Relaxed structures from a DFT study of Ca on Hf's site in HfO2 (P21/c)

They can include metastable forms, forms that only their symmetry keeps from distorting, and reference structures, such as a clean host or a free molecule. Many lattices were held, and may come from another functional.

A supercell with the defect (1 Ca, 23 Hf and 48 O atoms, charge -2), relaxed in r2SCAN:
72
Lattice="5.95 -5.1583 -5.2013 5.95 5.1583 -5.2013 9.3195 0 5.1823" pbc="T T T"
Ca 12.779 0.167 -8.899
O 11.107 1.406 -7.825
O 11.617 -1.433 -7.661
O 8.397 0.819 -6.978
O 13.551 0.858 -6.83
Hf 10.175 -0.201 -6.746
Hf 15.218 -0.221 -6.738
Hf 7.288 -2.804 -6.259
Hf 12.354 2.335 -6.294
Hf 7.253 2.37 -6.282
O 9.014 -1.713 -6.066
O 14.079 -1.762 -6.027
O 8.998 3.408 -6.033
O 10.806 1.219 -5.284
O 15.896 1.26 -5.306
O 6.127 3.808 -5.208
O 16.365 -1.252 -5.101
O 6.204 -1.241 -5.103
O 11.315 -1.25 -5.091
O 8.018 -3.293 -4.421
O 7.987 1.745 -4.382
O 13.063 1.776 -4.333
Hf 9.711 -2.358 -4.148
Hf 14.812 -2.376 -4.132
Hf 9.741 2.791 -4.12
Hf 14.81 2.799 -4.139
Hf 6.838 0.21 -3.694
Hf 11.927 0.214 -3.686
Hf 17.014 0.219 -3.695
O 18.738 -0.824 -3.479
O 8.595 -0.801 -3.437
O 13.657 -0.844 -3.443
O 8.723 4.278 -3.378
O 10.37 -3.815 -2.714
O 5.266 1.282 -2.729
O 10.357 1.332 -2.704
O 15.43 1.337 -2.722
O 5.813 -1.324 -2.507
O 10.867 -1.319 -2.491
O 15.94 -1.336 -2.512
O 10.965 3.815 -2.49
O 12.656 -4.307 -1.792
O 2.488 0.825 -1.779
O 7.566 0.848 -1.786
O 12.657 0.841 -1.783
Hf 4.216 -0.238 -1.534
Hf 9.293 -0.213 -1.531
Hf 14.384 -0.228 -1.531
Hf 11.499 -2.795 -1.092
Hf 6.39 2.354 -1.087
Hf 11.498 2.366 -1.094
O 8.133 -1.719 -0.826
O 13.202 -1.71 -0.837
O 13.176 3.446 -0.838
O 14.944 -3.843 -0.222
O 4.841 1.238 -0.12
O 9.925 1.245 -0.122
O 15.009 1.218 -0.126
O 5.346 -1.25 0.09
O 10.436 -1.242 0.085
O 12.223 -3.417 0.808
O 7.132 1.727 0.828
O 12.227 1.727 0.809
Hf 13.986 -2.404 1.063
Hf 13.957 2.798 1.054
Hf 5.967 0.204 1.524
Hf 11.081 0.203 1.499
O 12.807 -0.866 1.76
O 7.722 -0.826 1.761
O 9.524 1.314 2.448
O 10.021 -1.336 2.657
Hf 8.444 -0.214 3.67

A supercell with the defect (1 Ca, 47 Hf and 96 O atoms, charge -2), relaxed in r2SCAN:
144
Lattice="-4.2297 10.3166 -5.1886 -4.2297 -10.3166 -5.1886 -6.8102 0 10.3962" pbc="T T T"
Ca -7.585 0.166 -8.872
O -8.757 -1.435 -7.629
O -6.843 -4.31 -6.974
O -6.812 0.863 -6.802
Hf -10.193 -0.206 -6.709
Hf -8.018 -2.806 -6.271
Hf -8.01 2.337 -6.269
O -6.289 -1.754 -5.999
O -6.283 3.444 -5.998
O -4.562 -8.996 -5.39
O -4.478 -3.899 -5.299
O -4.456 1.26 -5.279
O -4.487 6.371 -5.299
O -9.578 1.235 -5.243
O -9.07 -1.251 -5.056
O -7.277 -3.436 -4.353
O -7.286 6.884 -4.373
O -7.307 1.775 -4.306
Hf -5.517 -7.559 -4.103
Hf -10.634 -2.36 -4.104
Hf -5.554 -2.363 -4.116
Hf -5.555 2.788 -4.112
Hf -5.554 7.954 -4.117
Hf -8.421 -4.956 -3.665
Hf -3.339 -4.938 -3.677
Hf -8.441 0.22 -3.658
Hf -3.346 0.218 -3.677
Hf -8.433 5.37 -3.675
Hf -3.342 5.366 -3.684
O -6.704 -6.022 -3.403
O -11.789 -0.845 -3.398
O -6.714 -0.84 -3.415
O -6.708 4.318 -3.411
O -9.99 -3.832 -2.701
O -4.916 -3.829 -2.706
O -10.009 1.334 -2.671
O -4.926 1.32 -2.702
O -4.916 6.434 -2.721
O -5.034 -8.912 -2.599
O -4.376 -6.467 -2.492
O -9.503 -1.334 -2.471
O -4.426 -1.332 -2.492
O -9.493 3.827 -2.484
O -4.416 3.808 -2.489
O -7.7 -4.327 -1.763
O -2.61 -4.295 -1.778
O -12.793 0.835 -1.757
O -2.627 0.855 -1.79
O -7.703 6.002 -1.768
O -7.716 0.829 -1.746
Hf -5.966 -5.389 -1.521
Hf -11.073 -0.222 -1.492
Hf -5.981 -0.214 -1.514
Hf -5.975 4.94 -1.521
Hf -8.861 -2.803 -1.074
Hf -3.786 -2.793 -1.082
Hf -8.869 2.363 -1.061
Hf -3.767 2.364 -1.074
Hf -8.854 7.528 -1.067
O -7.132 -6.902 -0.814
O -12.226 -1.743 -0.808
O -7.134 -1.748 -0.826
O -2.129 -1.69 -0.815
O -7.136 3.415 -0.823
O -2.079 3.458 -0.81
O -7.147 8.588 -0.799
O -10.405 -3.936 -0.108
O -5.352 -3.914 -0.107
O -10.426 1.242 -0.086
O -5.346 1.25 -0.108
O -10.425 6.414 -0.095
O -5.344 6.403 -0.109
O -9.922 -6.418 0.123
O -4.849 -6.403 0.11
O -9.919 -1.257 0.112
O -4.859 -1.245 0.11
O -9.907 3.922 0.11
O -4.849 3.912 0.112
O -8.131 -8.575 0.837
O -13.221 -3.438 0.827
O -8.136 -3.418 0.832
O -8.135 1.736 0.833
O -3.056 1.738 0.825
O -13.207 1.878 0.802
O -8.129 6.888 0.831
Hf -6.4 -7.525 1.09
Hf -11.481 -2.369 1.102
Hf -6.409 -2.364 1.082
Hf -11.511 2.797 1.077
Hf -6.411 2.79 1.08
Hf -9.289 -4.95 1.53
Hf -9.304 0.205 1.541
Hf -4.203 0.215 1.519
Hf -9.295 5.373 1.535
O -7.55 -5.985 1.765
O -12.494 -0.884 1.842
O -7.55 -0.832 1.769
O -2.498 -0.842 1.77
O -7.563 4.311 1.778
O -12.626 4.367 1.775
O -10.855 -3.834 2.504
O -5.76 -3.823 2.488
O -10.842 1.344 2.514
O -5.774 1.335 2.486
O -10.851 6.505 2.505
O -10.358 -6.483 2.717
O -10.242 -1.341 2.735
O -5.271 -1.336 2.705
O -10.351 3.841 2.728
O -5.27 3.822 2.711
O -10.346 8.995 2.683
O -8.549 -4.302 3.42
O -3.507 0.82 3.434
O -8.541 0.858 3.424
O -8.554 5.997 3.423
Hf -11.93 -5.378 3.696
Hf -6.821 -5.362 3.677
Hf -11.955 -0.217 3.683
Hf -6.829 -0.212 3.675
Hf -11.931 4.938 3.69
Hf -6.838 4.939 3.681
Hf -9.713 -2.788 4.125
Hf -9.723 2.362 4.127
Hf -4.626 2.359 4.117
Hf -9.741 7.534 4.128
Hf -9.712 -7.957 4.153
O -7.961 -6.872 4.332
O -7.977 -1.729 4.384
O -7.99 3.426 4.385
O -6.189 1.247 5.08
O -10.88 8.96 5.199
O -10.798 -6.38 5.306
O -10.798 -1.249 5.316
O -5.688 -1.245 5.298
O -10.78 3.895 5.317
O -8.987 -3.411 6.026
O -8.971 1.718 6.018
Hf -7.26 -2.354 6.28
Hf -7.257 2.789 6.286
Hf -5.06 0.215 6.713
O -8.434 -0.852 6.98
O -8.428 4.295 6.986
O -6.616 1.321 7.659
Hf -7.696 -0.213 8.885

A supercell with the defect (1 Ca, 23 Hf and 48 O atoms, charge -2), relaxed in HSE06:
72
Lattice="5.9533 -5.1465 -5.1997 5.9533 5.1465 -5.1997 9.3196 0 5.1751" pbc="T T T"
Ca 12.789 0.164 -8.9
O 11.118 1.401 -7.827
O 11.611 -1.428 -7.66
O 8.408 0.835 -6.994
O 13.571 0.877 -6.849
Hf 10.175 -0.198 -6.75
Hf 15.223 -0.22 -6.741
Hf 7.292 -2.796 -6.259
Hf 12.361 2.329 -6.295
Hf 7.255 2.365 -6.28
O 9.005 -1.688 -6.049
O 14.071 -1.74 -6.012
O 8.989 3.418 -6.018
O 10.817 1.218 -5.289
O 15.908 1.261 -5.311
O 6.12 3.799 -5.208
O 16.361 -1.25 -5.103
O 6.198 -1.24 -5.1
O 11.309 -1.249 -5.091
O 8.033 -3.305 -4.442
O 7.999 1.724 -4.401
O 13.074 1.758 -4.351
Hf 9.71 -2.352 -4.154
Hf 14.813 -2.37 -4.138
Hf 9.742 2.784 -4.125
Hf 14.811 2.794 -4.145
Hf 6.839 0.21 -3.693
Hf 11.93 0.214 -3.688
Hf 17.018 0.22 -3.699
O 18.73 -0.837 -3.471
O 13.649 -0.857 -3.431
O 8.584 -0.816 -3.423
O 8.711 4.245 -3.362
O 10.379 -3.809 -2.721
O 5.273 1.278 -2.733
O 10.367 1.328 -2.711
O 15.438 1.333 -2.729
O 5.805 -1.318 -2.506
O 10.861 -1.313 -2.492
O 15.934 -1.329 -2.516
O 10.959 3.811 -2.491
O 12.666 -4.282 -1.813
O 2.498 0.841 -1.798
O 7.577 0.863 -1.805
O 12.667 0.853 -1.802
Hf 4.214 -0.237 -1.538
Hf 9.292 -0.211 -1.536
Hf 14.384 -0.227 -1.538
Hf 11.502 -2.788 -1.096
Hf 6.391 2.35 -1.089
Hf 11.501 2.362 -1.099
O 8.123 -1.696 -0.814
O 13.195 -1.693 -0.828
O 13.167 3.454 -0.829
O 14.952 -3.83 -0.234
O 4.848 1.238 -0.127
O 9.934 1.246 -0.131
O 15.019 1.217 -0.135
O 5.335 -1.248 0.089
O 10.428 -1.24 0.081
O 12.233 -3.423 0.786
O 7.141 1.709 0.807
O 12.237 1.71 0.787
Hf 13.954 2.793 1.044
Hf 13.985 -2.399 1.054
Hf 5.968 0.204 1.52
Hf 11.083 0.204 1.493
O 12.799 -0.878 1.766
O 7.712 -0.837 1.77
O 9.531 1.31 2.437
O 10.013 -1.329 2.651
Hf 8.44 -0.213 3.66

A supercell with the defect (1 Ca, 23 Hf and 48 O atoms, charge -2), relaxed in PBEsol:
72
Lattice="5.9388 -5.1564 -5.1834 5.9388 5.1564 -5.1834 9.2859 0 5.1461" pbc="T T T"
Ca 12.749 0.174 -8.872
O 11.08 1.403 -7.8
O 11.599 -1.43 -7.649
O 8.372 0.801 -6.939
O 13.506 0.836 -6.797
Hf 10.158 -0.207 -6.727
Hf 15.186 -0.224 -6.726
Hf 12.318 2.328 -6.281
Hf 7.235 2.365 -6.261
Hf 7.266 -2.807 -6.241
O 9.002 -1.735 -6.065
O 14.054 -1.782 -6.036
O 8.987 3.389 -6.032
O 10.771 1.22 -5.267
O 15.848 1.258 -5.295
O 6.121 3.814 -5.194
O 6.195 -1.235 -5.098
O 11.289 -1.245 -5.092
O 16.328 -1.248 -5.106
O 7.981 -3.274 -4.391
O 7.959 1.766 -4.354
O 13.018 1.793 -4.316
Hf 9.688 -2.353 -4.143
Hf 14.777 -2.37 -4.134
Hf 9.722 2.799 -4.113
Hf 14.773 2.803 -4.139
Hf 6.817 0.217 -3.686
Hf 11.889 0.22 -3.684
Hf 16.963 0.224 -3.698
O 8.581 -0.781 -3.45
O 13.627 -0.825 -3.462
O 18.693 -0.809 -3.499
O 8.71 4.31 -3.399
O 10.335 -3.81 -2.706
O 5.247 1.286 -2.714
O 10.322 1.334 -2.697
O 15.382 1.339 -2.721
O 5.801 -1.327 -2.514
O 10.84 -1.321 -2.504
O 15.9 -1.337 -2.53
O 10.936 3.809 -2.502
O 12.609 -4.324 -1.785
O 2.472 0.807 -1.759
O 7.535 0.828 -1.773
O 12.613 0.825 -1.778
Hf 4.208 -0.243 -1.535
Hf 9.27 -0.218 -1.537
Hf 14.348 -0.231 -1.545
Hf 11.459 -2.798 -1.102
Hf 6.365 2.347 -1.091
Hf 11.458 2.36 -1.103
O 8.117 -1.737 -0.851
O 13.17 -1.725 -0.867
O 13.145 3.429 -0.866
O 14.893 -3.843 -0.233
O 4.818 1.235 -0.118
O 9.889 1.241 -0.126
O 14.959 1.22 -0.138
O 5.336 -1.247 0.073
O 10.408 -1.239 0.063
O 12.177 -3.398 0.804
O 7.098 1.747 0.829
O 12.181 1.744 0.804
Hf 13.948 -2.396 1.037
Hf 13.918 2.803 1.029
Hf 5.939 0.21 1.507
Hf 11.04 0.209 1.477
O 7.701 -0.807 1.725
O 12.772 -0.848 1.718
O 9.486 1.317 2.432
O 9.99 -1.337 2.624
Hf 8.417 -0.217 3.64
